Relaxed structures: VIr

In VIr, every V atom was replaced by Mo, Hf or Ta. Each began in the structure of VIr, and the atoms and the lattice relaxed within its symmetry.

VIr (P4/mmm), relaxed in r2SCAN-L (VASP):
{"group": "P4/mmm", "cell": {"a": 2.755, "c": 3.653}, "sites": [["Ir", "1d", 0.5, 0.5, 0.5], ["V", "1a", 0, 0, 0]]}

VIr (P4/mmm), relaxed in SCAN (VASP):
{"group": "P4/mmm", "cell": {"a": 2.705, "c": 3.629}, "sites": [["Ir", "1d", 0.5, 0.5, 0.5], ["V", "1a", 0, 0, 0]]}

MoIr (P4/mmm), relaxed in AM05 (VASP):
{"group": "P4/mmm", "cell": {"a": 2.732, "c": 3.869}, "sites": [["Ir", "1d", 0.5, 0.5, 0.5], ["Mo", "1a", 0, 0, 0]]}

MoIr (P4/mmm), relaxed in r2SCAN-L (VASP):
{"group": "P4/mmm", "cell": {"a": 2.768, "c": 3.915}, "sites": [["Ir", "1d", 0.5, 0.5, 0.5], ["Mo", "1a", 0, 0, 0]]}

MoIr (P4/mmm), relaxed in SCAN (VASP):
{"group": "P4/mmm", "cell": {"a": 2.73, "c": 3.864}, "sites": [["Ir", "1d", 0.5, 0.5, 0.5], ["Mo", "1a", 0, 0, 0]]}

MoIr (P4/mmm), relaxed in HSEsol (our DFT code):
{"group": "P4/mmm", "cell": {"a": 2.722, "c": 3.851}, "sites": [["Ir", "1d", 0.5, 0.5, 0.5], ["Mo", "1a", 0, 0, 0]]}

HfIr (P4/mmm), unstable to distortion according to a learned potential, relaxed in AM05 (VASP):
{"group": "P4/mmm", "cell": {"a": 3.056, "c": 3.6}, "sites": [["Hf", "1a", 0, 0, 0], ["Ir", "1d", 0.5, 0.5, 0.5]]}

HfIr (P4/mmm), unstable to distortion according to a learned potential, relaxed in r2SCAN-L (VASP):
{"group": "P4/mmm", "cell": {"a": 3.1, "c": 3.624}, "sites": [["Hf", "1a", 0, 0, 0], ["Ir", "1d", 0.5, 0.5, 0.5]]}

HfIr (P4/mmm), unstable to distortion according to a learned potential, relaxed in HSEsol (our DFT code):
{"group": "P4/mmm", "cell": {"a": 3.056, "c": 3.615}, "sites": [["Hf", "1a", 0, 0, 0], ["Ir", "1d", 0.5, 0.5, 0.5]]}

HfIr (P4/mmm), unstable to distortion according to a learned potential, relaxed in HSE06 (our DFT code):
{"group": "P4/mmm", "cell": {"a": 3.078, "c": 3.644}, "sites": [["Hf", "1a", 0, 0, 0], ["Ir", "1d", 0.5, 0.5, 0.5]]}

TaIr (P4/mmm), relaxed in AM05 (VASP):
{"group": "P4/mmm", "cell": {"a": 2.847, "c": 3.834}, "sites": [["Ir", "1d", 0.5, 0.5, 0.5], ["Ta", "1a", 0, 0, 0]]}

TaIr (P4/mmm), relaxed in r2SCAN-L (VASP):
{"group": "P4/mmm", "cell": {"a": 2.884, "c": 3.867}, "sites": [["Ir", "1d", 0.5, 0.5, 0.5], ["Ta", "1a", 0, 0, 0]]}

TaIr (P4/mmm), relaxed in SCAN (VASP):
{"group": "P4/mmm", "cell": {"a": 2.837, "c": 3.819}, "sites": [["Ir", "1d", 0.5, 0.5, 0.5], ["Ta", "1a", 0, 0, 0]]}

TaIr (P4/mmm), relaxed in HSEsol (our DFT code):
{"group": "P4/mmm", "cell": {"a": 2.84, "c": 3.825}, "sites": [["Ir", "1d", 0.5, 0.5, 0.5], ["Ta", "1a", 0, 0, 0]]}

TaIr (P4/mmm), relaxed in optB88-vdW (CP2K):
{"group": "P4/mmm", "cell": {"a": 2.882, "c": 3.868}, "sites": [["Ir", "1d", 0.5, 0.5, 0.5], ["Ta", "1a", 0, 0, 0]]}

MoIr (P4/mmm), held on the lattice of VIr, relaxed in r2SCAN (our DFT code):
{"group": "P4/mmm", "cell": {"a": 2.74, "c": 3.636}, "sites": [["Ir", "1d", 0.5, 0.5, 0.5], ["Mo", "1a", 0, 0, 0]]}

MoIr (P4/mmm), held on the lattice of VIr, relaxed in PBEsol (our DFT code):
{"group": "P4/mmm", "cell": {"a": 2.721, "c": 3.635}, "sites": [["Ir", "1d", 0.5, 0.5, 0.5], ["Mo", "1a", 0, 0, 0]]}

MoIr (P4/mmm), held on the lattice of VIr, relaxed in AM05 (VASP):
{"group": "P4/mmm", "cell": {"a": 2.715, "c": 3.636}, "sites": [["Ir", "1d", 0.5, 0.5, 0.5], ["Mo", "1a", 0, 0, 0]]}

MoIr (P4/mmm), held on the lattice of VIr, relaxed in r2SCAN-L (VASP):
{"group": "P4/mmm", "cell": {"a": 2.756, "c": 3.652}, "sites": [["Ir", "1d", 0.5, 0.5, 0.5], ["Mo", "1a", 0, 0, 0]]}

MoIr (P4/mmm), held on the lattice of VIr, relaxed in SCAN (VASP):
{"group": "P4/mmm", "cell": {"a": 2.705, "c": 3.629}, "sites": [["Ir", "1d", 0.5, 0.5, 0.5], ["Mo", "1a", 0, 0, 0]]}

MoIr (P4/mmm), held on the lattice of VIr, relaxed in HSEsol (our DFT code):
{"group": "P4/mmm", "cell": {"a": 2.707, "c": 3.595}, "sites": [["Ir", "1d", 0.5, 0.5, 0.5], ["Mo", "1a", 0, 0, 0]]}

MoIr (P4/mmm), held on the lattice of VIr, relaxed in HSE06 (our DFT code):
{"group": "P4/mmm", "cell": {"a": 2.725, "c": 3.618}, "sites": [["Ir", "1d", 0.5, 0.5, 0.5], ["Mo", "1a", 0, 0, 0]]}

MoIr (P4/mmm), held on the lattice of VIr, relaxed in optB88-vdW (CP2K):
{"group": "P4/mmm", "cell": {"a": 2.75, "c": 3.675}, "sites": [["Ir", "1d", 0.5, 0.5, 0.5], ["Mo", "1a", 0, 0, 0]]}
